Relaxed structures: Ti3AlC

Biaxial strain was applied to Ti3AlC in the (001) plane. Positive strain is tensile. The atoms and the rest of the lattice relaxed, so that the only stress is the imposed one.

Ti3AlC (Pm-3m), relaxed in WC (SIESTA):
{"group": "Pm-3m", "cell": {"a": 4.152}, "sites": [["Al", "1a", 0, 0, 0], ["C", "1b", 0.5, 0.5, 0.5], ["Ti", "3c", 0, 0.5, 0.5]]}

Ti3AlC (Pm-3m), -1.2% biaxial strain in the (001) plane, relaxed in r2SCAN (our DFT code):
{"group": "P4/mmm", "cell": {"a": 4.117, "c": 4.189}, "sites": [["Al", "1a", 0, 0, 0], ["C", "1d", 0.5, 0.5, 0.5], ["Ti", "1c", 0.5, 0.5, 0], ["Ti", "2e", 0, 0.5, 0.5]]}

Ti3AlC (Pm-3m), -1.2% biaxial strain in the (001) plane, relaxed in PBEsol (our DFT code):
{"group": "P4/mmm", "cell": {"a": 4.091, "c": 4.161}, "sites": [["Al", "1a", 0, 0, 0], ["C", "1d", 0.5, 0.5, 0.5], ["Ti", "1c", 0.5, 0.5, 0], ["Ti", "2e", 0, 0.5, 0.5]]}

Ti3AlC (Pm-3m), -1.2% biaxial strain in the (001) plane, relaxed in TPSS (VASP):
{"group": "P4/mmm", "cell": {"a": 4.117, "c": 4.187}, "sites": [["Al", "1a", 0, 0, 0], ["C", "1d", 0.5, 0.5, 0.5], ["Ti", "1c", 0.5, 0.5, 0], ["Ti", "2e", 0, 0.5, 0.5]]}

Ti3AlC (Pm-3m), -1.2% biaxial strain in the (001) plane, relaxed in mBEEF (VASP):
{"group": "P4/mmm", "cell": {"a": 4.1, "c": 4.175}, "sites": [["Al", "1a", 0, 0, 0], ["C", "1d", 0.5, 0.5, 0.5], ["Ti", "1c", 0.5, 0.5, 0], ["Ti", "2e", 0, 0.5, 0.5]]}

Ti3AlC (Pm-3m), -1.2% biaxial strain in the (001) plane, relaxed in HSE03 (our DFT code):
{"group": "P4/mmm", "cell": {"a": 4.099, "c": 4.172}, "sites": [["Al", "1a", 0, 0, 0], ["C", "1d", 0.5, 0.5, 0.5], ["Ti", "1c", 0.5, 0.5, 0], ["Ti", "2e", 0, 0.5, 0.5]]}

Ti3AlC (Pm-3m), -1.2% biaxial strain in the (001) plane, relaxed in HSE06 (our DFT code):
{"group": "P4/mmm", "cell": {"a": 4.096, "c": 4.168}, "sites": [["Al", "1a", 0, 0, 0], ["C", "1d", 0.5, 0.5, 0.5], ["Ti", "1c", 0.5, 0.5, 0], ["Ti", "2e", 0, 0.5, 0.5]]}

Ti3AlC (Pm-3m), -1.2% biaxial strain in the (001) plane, relaxed in WC (SIESTA):
{"group": "P4/mmm", "cell": {"a": 4.102, "c": 4.176}, "sites": [["Al", "1a", 0, 0, 0], ["C", "1d", 0.5, 0.5, 0.5], ["Ti", "1c", 0.5, 0.5, 0], ["Ti", "2e", 0, 0.5, 0.5]]}

Ti3AlC (Pm-3m), +1.2% biaxial strain in the (001) plane, relaxed in r2SCAN (our DFT code):
{"group": "P4/mmm", "cell": {"a": 4.217, "c": 4.146}, "sites": [["Al", "1a", 0, 0, 0], ["C", "1d", 0.5, 0.5, 0.5], ["Ti", "1c", 0.5, 0.5, 0], ["Ti", "2e", 0, 0.5, 0.5]]}

Ti3AlC (Pm-3m), +1.2% biaxial strain in the (001) plane, relaxed in PBEsol (our DFT code):
{"group": "P4/mmm", "cell": {"a": 4.19, "c": 4.121}, "sites": [["Al", "1a", 0, 0, 0], ["C", "1d", 0.5, 0.5, 0.5], ["Ti", "1c", 0.5, 0.5, 0], ["Ti", "2e", 0, 0.5, 0.5]]}

Ti3AlC (Pm-3m), +1.2% biaxial strain in the (001) plane, relaxed in TPSS (VASP):
{"group": "P4/mmm", "cell": {"a": 4.217, "c": 4.147}, "sites": [["Al", "1a", 0, 0, 0], ["C", "1d", 0.5, 0.5, 0.5], ["Ti", "1c", 0.5, 0.5, 0], ["Ti", "2e", 0, 0.5, 0.5]]}

Ti3AlC (Pm-3m), +1.2% biaxial strain in the (001) plane, relaxed in mBEEF (VASP):
{"group": "P4/mmm", "cell": {"a": 4.2, "c": 4.128}, "sites": [["Al", "1a", 0, 0, 0], ["C", "1d", 0.5, 0.5, 0.5], ["Ti", "1c", 0.5, 0.5, 0], ["Ti", "2e", 0, 0.5, 0.5]]}

Ti3AlC (Pm-3m), +1.2% biaxial strain in the (001) plane, relaxed in HSE03 (our DFT code):
{"group": "P4/mmm", "cell": {"a": 4.199, "c": 4.128}, "sites": [["Al", "1a", 0, 0, 0], ["C", "1d", 0.5, 0.5, 0.5], ["Ti", "1c", 0.5, 0.5, 0], ["Ti", "2e", 0, 0.5, 0.5]]}

Ti3AlC (Pm-3m), +1.2% biaxial strain in the (001) plane, relaxed in HSE06 (our DFT code):
{"group": "P4/mmm", "cell": {"a": 4.196, "c": 4.125}, "sites": [["Al", "1a", 0, 0, 0], ["C", "1d", 0.5, 0.5, 0.5], ["Ti", "1c", 0.5, 0.5, 0], ["Ti", "2e", 0, 0.5, 0.5]]}

Ti3AlC (Pm-3m), +1.2% biaxial strain in the (001) plane, relaxed in WC (SIESTA):
{"group": "P4/mmm", "cell": {"a": 4.201, "c": 4.129}, "sites": [["Al", "1a", 0, 0, 0], ["C", "1d", 0.5, 0.5, 0.5], ["Ti", "1c", 0.5, 0.5, 0], ["Ti", "2e", 0, 0.5, 0.5]]}

Ti3AlC (Pm-3m), +2.4% biaxial strain in the (001) plane, relaxed in r2SCAN (our DFT code):
{"group": "P4/mmm", "cell": {"a": 4.267, "c": 4.124}, "sites": [["Al", "1a", 0, 0, 0], ["C", "1d", 0.5, 0.5, 0.5], ["Ti", "1c", 0.5, 0.5, 0], ["Ti", "2e", 0, 0.5, 0.5]]}

Ti3AlC (Pm-3m), +2.4% biaxial strain in the (001) plane, relaxed in PBEsol (our DFT code):
{"group": "P4/mmm", "cell": {"a": 4.24, "c": 4.101}, "sites": [["Al", "1a", 0, 0, 0], ["C", "1d", 0.5, 0.5, 0.5], ["Ti", "1c", 0.5, 0.5, 0], ["Ti", "2e", 0, 0.5, 0.5]]}

Ti3AlC (Pm-3m), +2.4% biaxial strain in the (001) plane, relaxed in LDA (VASP):
{"group": "P4/mmm", "cell": {"a": 4.208, "c": 4.071}, "sites": [["Al", "1a", 0, 0, 0], ["C", "1d", 0.5, 0.5, 0.5], ["Ti", "1c", 0.5, 0.5, 0], ["Ti", "2e", 0, 0.5, 0.5]]}

Ti3AlC (Pm-3m), +2.4% biaxial strain in the (001) plane, relaxed in TPSS (VASP):
{"group": "P4/mmm", "cell": {"a": 4.267, "c": 4.128}, "sites": [["Al", "1a", 0, 0, 0], ["C", "1d", 0.5, 0.5, 0.5], ["Ti", "1c", 0.5, 0.5, 0], ["Ti", "2e", 0, 0.5, 0.5]]}

Ti3AlC (Pm-3m), +2.4% biaxial strain in the (001) plane, relaxed in mBEEF (VASP):
{"group": "P4/mmm", "cell": {"a": 4.25, "c": 4.105}, "sites": [["Al", "1a", 0, 0, 0], ["C", "1d", 0.5, 0.5, 0.5], ["Ti", "1c", 0.5, 0.5, 0], ["Ti", "2e", 0, 0.5, 0.5]]}

Ti3AlC (Pm-3m), +2.4% biaxial strain in the (001) plane, relaxed in HSE03 (our DFT code):
{"group": "P4/mmm", "cell": {"a": 4.249, "c": 4.106}, "sites": [["Al", "1a", 0, 0, 0], ["C", "1d", 0.5, 0.5, 0.5], ["Ti", "1c", 0.5, 0.5, 0], ["Ti", "2e", 0, 0.5, 0.5]]}

Ti3AlC (Pm-3m), +2.4% biaxial strain in the (001) plane, relaxed in HSE06 (our DFT code):
{"group": "P4/mmm", "cell": {"a": 4.245, "c": 4.105}, "sites": [["Al", "1a", 0, 0, 0], ["C", "1d", 0.5, 0.5, 0.5], ["Ti", "1c", 0.5, 0.5, 0], ["Ti", "2e", 0, 0.5, 0.5]]}

Ti3AlC (Pm-3m), +2.4% biaxial strain in the (001) plane, relaxed in WC (SIESTA):
{"group": "P4/mmm", "cell": {"a": 4.251, "c": 4.109}, "sites": [["Al", "1a", 0, 0, 0], ["C", "1d", 0.5, 0.5, 0.5], ["Ti", "1c", 0.5, 0.5, 0], ["Ti", "2e", 0, 0.5, 0.5]]}

Ti3AlC (Pm-3m), +2.4% biaxial strain in the (001) plane, other dimensions held, relaxed in r2SCAN (our DFT code):
{"group": "P4/mmm", "cell": {"a": 4.267, "c": 4.167}, "sites": [["Al", "1a", 0, 0, 0], ["C", "1d", 0.5, 0.5, 0.5], ["Ti", "1c", 0.5, 0.5, 0], ["Ti", "2e", 0, 0.5, 0.5]]}

Ti3AlC (Pm-3m), +2.4% biaxial strain in the (001) plane, other dimensions held, relaxed in TPSS (VASP):
{"group": "P4/mmm", "cell": {"a": 4.267, "c": 4.167}, "sites": [["Al", "1a", 0, 0, 0], ["C", "1d", 0.5, 0.5, 0.5], ["Ti", "1c", 0.5, 0.5, 0], ["Ti", "2e", 0, 0.5, 0.5]]}
